Relaxed structures: YMnAl

Films of YMnAl with (100) faces were cut to different thicknesses. Each has the bulk's composition, and bare surfaces. Indices refer to the conventional cell of the ordered crystal (P4/nmm). The in-plane lattice was held at the bulk's, and all atoms relaxed.

The (100) surface of YMnAl (P4/nmm), 4.2 Å film, relaxed in PBEsol (doubtful):
6
Lattice="4.1867 0 0 0 6.7515 0 0 0 15.0937" pbc="T T F"
Al 0 5.23 6.282
Y 0 2.013 6.477
Mn 2.093 6.681 7.087
Mn 0 0.071 8.007
Y 2.093 4.738 8.617
Al 2.093 1.522 8.812

The (100) surface of YMnAl (P4/nmm), 6.3 Å film, spin-polarized, relaxed in PBEsol:
9
Lattice="4.1867 0 0 0 6.7515 0 0 0 17.1875" pbc="T T F"
Y 0 1.935 6.426
Al 0 5.456 6.43
Mn 2.093 6.71 6.928
Mn 0 0.114 8.594
Al 2.093 1.662 8.594
Y 2.093 4.555 8.594
Mn 2.093 6.71 10.26
Y 0 1.935 10.762
Al 0 5.456 10.758

The (100) surface of YMnAl (P4/nmm), 8.4 Å film, spin-polarized, relaxed in PBEsol:
12
Lattice="4.1867 0 0 0 6.7515 0 0 0 19.2812" pbc="T T F"
Al 0 5.499 6.395
Y 0 1.932 6.511
Mn 2.093 6.737 6.901
Y 2.093 4.526 8.442
Mn 0 0.074 8.67
Al 2.093 1.536 8.731
Al 0 5.216 10.55
Mn 2.093 6.677 10.612
Y 0 2.225 10.839
Mn 0 0.015 12.38
Y 2.093 4.82 12.771
Al 2.093 1.252 12.886

The (100) surface of YMnAl (P4/nmm), 10.5 Å film, spin-polarized, relaxed in PBEsol:
15
Lattice="4.1867 0 0 0 6.7515 0 0 0 21.375" pbc="T T F"
Al 0 5.424 6.4
Y 0 1.943 6.491
Mn 2.093 6.698 6.824
Y 2.093 4.57 8.55
Mn 0 0.042 8.616
Al 2.093 1.498 8.662
Mn 2.093 0.031 10.687
Y 0 2.25 10.687
Al 0 5.405 10.687
Al 2.093 1.498 12.713
Mn 0 0.042 12.759
Y 2.093 4.57 12.825
Mn 2.093 6.698 14.551
Y 0 1.943 14.884
Al 0 5.424 14.975
